Relaxed structures: Ta8W

Films of Ta8W with (100) faces were cut to different thicknesses. Each has the bulk's composition, and bare surfaces. The in-plane lattice was held at the bulk's, and all atoms relaxed.

Ta8W (I4/mmm), relaxed in r2SCAN+SOC:
{"group": "I4/mmm", "cell": {"a": 9.882, "c": 3.276}, "sites": [["Ta", "8h", 0.1631, 0.1631, 0.5], ["Ta", "8i", 0, 0.3346, 0], ["W", "2a", 0, 0, 0]]}

The (100) surface of Ta8W (I4/mmm), 4.9 Å film, relaxed in r2SCAN:
9
Lattice="9.8804 0 0 0 3.2776 0 0 0 16.2558" pbc="T T F"
Ta 0 0 6.709
Ta 3.338 0 6.712
Ta 6.542 0 6.712
Ta 1.656 1.639 8.128
W 4.94 1.639 8.128
Ta 8.225 1.639 8.128
Ta 0 0 9.547
Ta 3.338 0 9.543
Ta 6.542 0 9.543

The (100) surface of Ta8W (I4/mmm), 4.9 Å film, relaxed in PBEsol:
9
Lattice="9.8065 0 0 0 3.2598 0 0 0 16.2558" pbc="T T F"
Ta 0 0 6.709
Ta 3.311 0 6.711
Ta 6.495 0 6.711
Ta 1.644 1.63 8.128
W 4.903 1.63 8.128
Ta 8.162 1.63 8.128
Ta 0 0 9.547
Ta 3.311 0 9.544
Ta 6.495 0 9.544

The (100) surface of Ta8W (I4/mmm), 9.8 Å film, relaxed in r2SCAN:
18
Lattice="9.8804 0 0 0 3.2776 0 0 0 21.1591" pbc="T T F"
Ta 0 0 6.62
Ta 3.402 0 6.656
Ta 6.478 0 6.656
Ta 1.66 1.639 8.057
W 4.94 1.639 8.131
Ta 8.221 1.639 8.057
Ta 0 0 9.672
Ta 3.312 0 9.723
Ta 6.569 0 9.723
Ta 1.629 1.639 11.436
Ta 8.252 1.639 11.436
Ta 4.94 1.639 11.487
W 0 0 13.028
Ta 3.28 0 13.102
Ta 6.6 0 13.102
Ta 1.538 1.639 14.503
Ta 4.94 1.639 14.539
Ta 8.342 1.639 14.503

The (100) surface of Ta8W (I4/mmm), 9.8 Å film, relaxed in PBEsol:
18
Lattice="9.8065 0 0 0 3.2598 0 0 0 21.1591" pbc="T T F"
Ta 0 0 6.649
Ta 3.37 0 6.679
Ta 6.436 0 6.679
Ta 1.65 1.63 8.083
Ta 8.157 1.63 8.083
W 4.903 1.63 8.154
Ta 0 0 9.685
Ta 3.287 0 9.727
Ta 6.52 0 9.727
Ta 1.617 1.63 11.432
Ta 8.19 1.63 11.432
Ta 4.903 1.63 11.474
W 0 0 13.005
Ta 3.253 0 13.076
Ta 6.553 0 13.076
Ta 1.533 1.63 14.48
Ta 4.903 1.63 14.51
Ta 8.273 1.63 14.48

The (100) surface of Ta8W (I4/mmm), 14.7 Å film, relaxed in r2SCAN:
27
Lattice="9.8804 0 0 0 3.2776 0 0 0 26.0623" pbc="T T F"
Ta 0 0 6.617
Ta 3.396 0 6.649
Ta 6.484 0 6.649
Ta 1.656 1.639 8.04
Ta 8.224 1.639 8.04
W 4.94 1.639 8.099
Ta 0 0 9.667
Ta 3.3 0 9.709
Ta 6.58 0 9.709
Ta 1.605 1.639 11.423
Ta 4.94 1.639 11.414
Ta 8.275 1.639 11.423
W 0 0 13.031
Ta 3.296 0 13.031
Ta 6.585 0 13.031
Ta 1.605 1.639 14.639
Ta 4.94 1.639 14.648
Ta 8.275 1.639 14.639
Ta 0 0 16.395
Ta 3.3 0 16.354
Ta 6.58 0 16.354
Ta 1.656 1.639 18.022
W 4.94 1.639 17.964
Ta 8.224 1.639 18.022
Ta 0 0 19.446
Ta 3.396 0 19.413
Ta 6.484 0 19.413

The (100) surface of Ta8W (I4/mmm), 14.7 Å film, relaxed in PBEsol:
27
Lattice="9.8065 0 0 0 3.2598 0 0 0 26.0623" pbc="T T F"
Ta 0 0 6.657
Ta 3.365 0 6.688
Ta 6.441 0 6.688
Ta 1.646 1.63 8.082
W 4.903 1.63 8.141
Ta 8.161 1.63 8.082
Ta 0 0 9.7
Ta 3.277 0 9.735
Ta 6.529 0 9.735
Ta 1.596 1.63 11.437
Ta 4.903 1.63 11.428
Ta 8.21 1.63 11.437
W 0 0 13.031
Ta 3.265 0 13.031
Ta 6.542 0 13.031
Ta 1.596 1.63 14.625
Ta 4.903 1.63 14.634
Ta 8.21 1.63 14.625
Ta 3.277 0 16.327
Ta 6.529 0 16.327
Ta 0 0 16.363
W 4.903 1.63 17.922
Ta 1.646 1.63 17.98
Ta 8.161 1.63 17.98
Ta 0 0 19.405
Ta 3.365 0 19.374
Ta 6.441 0 19.374

The (100) surface of Ta8W (I4/mmm), 19.6 Å film, relaxed in r2SCAN:
36
Lattice="9.8804 0 0 0 3.2776 0 0 0 30.9656" pbc="T T F"
Ta 0 0 6.595
Ta 3.405 0 6.627
Ta 6.476 0 6.627
Ta 1.658 1.639 8.015
Ta 8.223 1.639 8.015
W 4.94 1.639 8.082
Ta 0 0 9.642
Ta 3.3 0 9.691
Ta 6.58 0 9.691
Ta 1.602 1.639 11.402
Ta 4.94 1.639 11.396
Ta 8.279 1.639 11.402
W 0 0 12.994
Ta 3.302 0 13.007
Ta 6.579 0 13.007
Ta 1.613 1.639 14.621
Ta 4.94 1.639 14.648
Ta 8.268 1.639 14.621
Ta 0 0 16.317
Ta 3.327 0 16.345
Ta 6.553 0 16.345
Ta 1.639 1.639 17.959
W 4.94 1.639 17.971
Ta 8.242 1.639 17.959
Ta 0 0 19.57
Ta 3.338 0 19.563
Ta 6.542 0 19.563
Ta 1.64 1.639 21.274
Ta 4.94 1.639 21.324
Ta 8.24 1.639 21.274
W 0 0 22.884
Ta 3.282 0 22.951
Ta 6.598 0 22.951
Ta 1.536 1.639 24.339
Ta 8.345 1.639 24.339
Ta 4.94 1.639 24.371

The (100) surface of Ta8W (I4/mmm), 19.6 Å film, relaxed in PBEsol:
36
Lattice="9.8065 0 0 0 3.2598 0 0 0 30.9656" pbc="T T F"
Ta 0 0 6.654
Ta 3.372 0 6.684
Ta 6.435 0 6.684
Ta 1.646 1.63 8.077
W 4.903 1.63 8.14
Ta 8.16 1.63 8.077
Ta 0 0 9.696
Ta 3.277 0 9.737
Ta 6.529 0 9.737
Ta 1.595 1.63 11.432
Ta 4.903 1.63 11.425
Ta 8.212 1.63 11.432
W 0 0 13.015
Ta 3.271 0 13.023
Ta 6.536 0 13.023
Ta 1.605 1.63 14.629
Ta 8.202 1.63 14.629
Ta 4.903 1.63 14.656
Ta 0 0 16.31
Ta 3.299 0 16.337
Ta 6.508 0 16.337
Ta 1.632 1.63 17.943
Ta 8.174 1.63 17.943
W 4.903 1.63 17.95
Ta 0 0 19.541
Ta 3.308 0 19.533
Ta 6.498 0 19.533
Ta 1.626 1.63 21.228
Ta 8.181 1.63 21.228
Ta 4.903 1.63 21.269
W 0 0 22.825
Ta 3.257 0 22.889
Ta 6.549 0 22.889
Ta 1.531 1.63 24.282
Ta 4.903 1.63 24.312
Ta 8.275 1.63 24.282

The (100) surface of Ta8W (I4/mmm), 19.6 Å film, relaxed in r2SCAN+SOC:
36
Lattice="9.8808 0 0 0 3.2766 0 0 0 30.9656" pbc="T T F"
Ta 0 0 6.591
Ta 3.405 0 6.624
Ta 6.475 0 6.624
Ta 1.658 1.638 8.016
Ta 8.223 1.638 8.016
W 4.94 1.638 8.085
Ta 0 0 9.641
Ta 3.3 0 9.691
Ta 6.581 0 9.691
Ta 1.601 1.638 11.402
Ta 4.94 1.638 11.396
Ta 8.279 1.638 11.402
W 0 0 12.996
Ta 3.302 0 13.008
Ta 6.579 0 13.008
Ta 1.613 1.638 14.621
Ta 4.94 1.638 14.648
Ta 8.268 1.638 14.621
Ta 0 0 16.318
Ta 3.328 0 16.344
Ta 6.553 0 16.344
Ta 1.638 1.638 17.958
W 4.94 1.638 17.97
Ta 8.242 1.638 17.958
Ta 0 0 19.57
Ta 3.339 0 19.564
Ta 6.542 0 19.564
Ta 1.641 1.638 21.274
Ta 4.94 1.638 21.325
Ta 8.24 1.638 21.274
W 0 0 22.88
Ta 3.283 0 22.95
Ta 6.598 0 22.95
Ta 1.535 1.638 24.341
Ta 8.346 1.638 24.341
Ta 4.94 1.638 24.375
